MgGa2Ge (P4/mmm)

The starting structure is a calculated one from the Alexandria database (agm001213992).

Our DFT code relaxed the cell in PBEsol, with our DFT code's soft PAW datasets, plane waves to 420 eV, Gaussian smearing of 0.1 eV. A copy was also relaxed with the hybrid HSE06 (our DFT code).

Computing times, on virtual CPUs of a shared AMD EPYC server
Method | k-points | One run
PBEsol (our DFT code) | 9×9×9 | 16 s on 1 CPU
OFR2 (VASP) | 9×9×9 | not given
r2SCAN (our DFT code) | 9×9×9 | 13 s on 1 CPU
HSE06 (our DFT code) | 7×7×7 | 30 s on 2 CPUs
One run is the wall time to compute the 4-atom cell from scratch, at fixed geometry with those k-points, plus any analysis of its bands, orbitals and charges, which differs between methods.

The plasma energy is the unscreened one, from the bands' slopes on the Fermi surface, which was sampled on a fine grid of its own, and not on the k-mesh. It is not the plasmon's energy, which is shifted by transitions between bands. Among metals that have been measured, Drude fits to optical data mostly come within 10% of such values for simple and noble metals. They are up to about 40% lower for transition metals and their compounds, and lower still for strongly correlated ones. The mean over directions is a root mean square. The product ρλ of resistivity and mean free path follows from the Fermi surface alone, which was sampled on a fine grid of its own, and not on the k-mesh. It assumes one mean free path λ for all electrons, and gives neither ρ nor λ by itself. The smaller it is, the less resistivity a thin film's or wire's surfaces add. As a guide to real films it is rough: among metals that have been measured, fits to resistivity against thickness match it for some, and are larger for most, at times tenfold. The mean over directions is a harmonic one. HSE06 tends to make a metal's bands too wide and its moments too large, so a GGA is often nearer to measurement.

The crystal is tetragonal (P4/mmm). Its primitive cell in extended XYZ format, in Å:
4
Lattice="4.1253 0 0 0 4.1253 0 0 0 4.232" pbc="T T T"
Mg 0 0 0
Ga 0 2.063 2.116
Ga 2.063 0 2.116
Ge 2.063 2.063 0

Property | PBEsol | HSE06
Formation energy (eV/atom) | −0.054 | 0.007
Volume per atom (Å³) | 18.01 | 18.42
Drude plasma energy (mean over directions), in eV | 10.28 | n/a
Resistivity times mean free path, ρλ (mean over directions), in 10⁻¹⁶ Ω m² | 6.45 | n/a

It has no band gap in PBEsol. It has none in HSE06 either.

At 0 K, PBEsol finds an imaginary vibration in a supercell of 864 atoms, which may only come from too few k-points, though local-orbital WC in the program SIESTA finds no imaginary vibration at the zone centre.